Relaxed structures from a DFT study of interstitial Au in MgO (Fm-3m)

They can include metastable forms and reference structures, such as a clean host or a free molecule. Learned potentials proposed many of the starting structures, and made any amorphous part.

A periodic cell (AuMg39O39, atomic moments summing to 0.8 μB), relaxed in r2SCAN:
79
Lattice="-6.306 4.204 6.306 -6.306 -6.306 4.204 6.306 4.204 6.306" pbc="T T T"
O 0.06 0.001 2.047
O -2.126 -2.15 2.068
Mg -2.091 -0.019 2.066
Mg -4.487 -0.266 3.943
Mg -1.813 2.379 3.936
O -1.845 -0.242 3.973
Mg -4.19 -4.204 4.207
O -4.225 -2.172 4.199
Mg -2.093 -2.149 4.213
Mg 0.06 -0.016 4.202
O 0.084 2.122 4.179
Mg 2.119 2.111 4.218
Au -3.15 1.054 5.252
Mg -6.245 -4.224 6.256
O -4.188 -4.192 6.311
O -6.363 -2.156 6.309
O -2.08 -2.169 6.34
Mg -4.214 -2.139 6.33
Mg -6.364 -0.004 6.326
O 0.08 -0.017 6.338
O -6.382 2.131 6.327
Mg 0.059 2.121 6.315
O 2.115 2.086 6.305
Mg 2.101 4.203 6.308
O 4.19 4.202 6.32
O -4.455 -0.229 6.547
O -1.848 2.343 6.544
Mg -1.822 -0.265 6.577
Mg -4.478 2.36 6.568
Mg -0.069 4.206 8.339
O 2.081 4.174 8.345
O -8.385 -2.029 8.38
Mg -6.234 -2.027 8.411
Mg -8.405 0.006 8.408
Mg 2.122 2.046 8.363
O -2.125 4.254 8.446
O -4.178 -2.135 8.46
Mg -2.12 -2.149 8.468
O -6.346 0.026 8.455
Mg -4.212 0.008 8.457
O -2.081 -0.006 8.482
Mg 0.058 0.022 8.463
Mg -6.375 2.103 8.482
O -4.225 2.134 8.475
Mg -2.091 2.124 8.451
O 0.059 2.104 8.468
Mg -4.183 4.261 8.458
O 1.846 6.543 10.273
Mg -8.399 -2.054 10.507
O -6.263 -2.055 10.488
O -10.531 -2.035 10.52
Mg -0.057 -2.05 10.492
O -8.421 0.001 10.513
Mg -6.305 0.002 10.512
O -4.189 0.001 10.513
Mg -2.114 0 10.513
O 0.001 0.001 10.513
O -6.263 2.058 10.537
Mg -4.207 2.105 10.514
O -2.117 2.106 10.502
Mg -0.059 2.05 10.533
O -4.191 4.223 10.517
Mg -2.116 4.216 10.505
O -0.08 4.177 10.495
O -2.112 6.304 10.531
Mg -0.059 6.313 10.495
O -2.079 0.01 12.544
Mg -8.405 -0.002 12.617
O -6.347 -0.023 12.569
Mg -4.211 -0.005 12.569
Mg -6.236 2.032 12.614
O -4.179 2.139 12.565
Mg -2.12 2.153 12.556
Mg -4.189 4.199 12.604
O -2.113 4.21 12.596
Mg -2.114 6.296 12.622
Mg -4.214 2.143 14.695
O -6.364 2.16 14.717
O -4.189 4.195 14.714

A periodic cell (AuMg39O39, atomic moments summing to 0.8 μB), relaxed in r2SCAN:
79
Lattice="-6.306 4.204 6.306 -6.306 -6.306 4.204 6.306 4.204 6.306" pbc="T T T"
O -2.126 -2.134 2.032
O 0.018 0.007 2.027
Mg -2.113 -0.005 2.053
Mg -2.387 -2.37 3.935
Mg 0.285 0.268 3.93
O -2.353 0.231 3.961
Mg -4.261 -4.255 4.221
O -4.288 -2.129 4.182
Mg -4.259 0.007 4.183
Mg -2.112 2.138 4.179
O -4.262 2.159 4.203
O 0.022 2.171 4.168
Mg 2.172 2.175 4.199
Au -1.057 -1.049 5.264
Mg -6.325 -4.159 6.243
O -4.263 -4.26 6.301
O -6.315 -2.1 6.285
Mg -4.261 -2.108 6.321
Mg -6.325 -0.011 6.311
O -4.29 0.03 6.322
O -6.321 2.1 6.319
Mg 0.01 2.15 6.298
O 2.145 2.149 6.278
Mg -4.264 2.157 6.283
O -2.123 2.176 6.309
O -2.358 -2.336 6.545
O 0.254 0.243 6.534
Mg -2.393 0.276 6.573
O -4.147 2.104 8.349
Mg 2.031 2.102 8.334
O -8.395 -2.117 8.402
Mg -6.307 -2.099 8.403
Mg -8.391 -0.059 8.361
O -6.334 -0.049 8.371
Mg 0.009 0.023 8.44
Mg -6.297 2.082 8.37
O -0.027 2.154 8.441
Mg -4.149 4.186 8.353
O -2.09 4.221 8.409
Mg 0 4.203 8.408
O 2.058 4.18 8.36
O -4.249 -2.075 8.451
Mg -2.113 -2.095 8.451
Mg -4.278 0.002 8.478
O -2.127 0.035 8.473
Mg -2.084 2.165 8.451
O -6.058 1.867 10.279
O -10.511 -2.101 10.508
Mg -8.396 -2.101 10.507
O -6.321 -2.1 10.507
Mg -4.205 -2.101 10.507
O -2.09 -2.1 10.507
Mg -0.014 -2.1 10.507
O -8.428 -0.071 10.501
Mg -6.297 -0.044 10.513
O -4.162 -0.043 10.533
Mg -2.103 0.003 10.509
O -0.014 0.004 10.491
Mg -4.151 2.085 10.501
O -2.095 2.122 10.509
Mg -0.019 2.115 10.5
O -4.121 4.223 10.479
Mg -2.084 4.212 10.519
O -0.008 4.204 10.526
O -2.076 6.271 10.559
Mg -0.019 6.262 10.568
O -6.283 -0.068 12.643
Mg -4.132 -0.072 12.611
Mg -8.419 -0.036 12.632
O -2.076 0.036 12.558
O -4.12 2.084 12.638
Mg -2.085 2.096 12.597
Mg -4.148 4.224 12.616
O -2.094 4.187 12.608
Mg -2.103 6.306 12.608
Mg -6.017 1.832 12.88
O -6.287 2.097 14.783
Mg -4.148 2.123 14.764
O -4.147 4.203 14.767
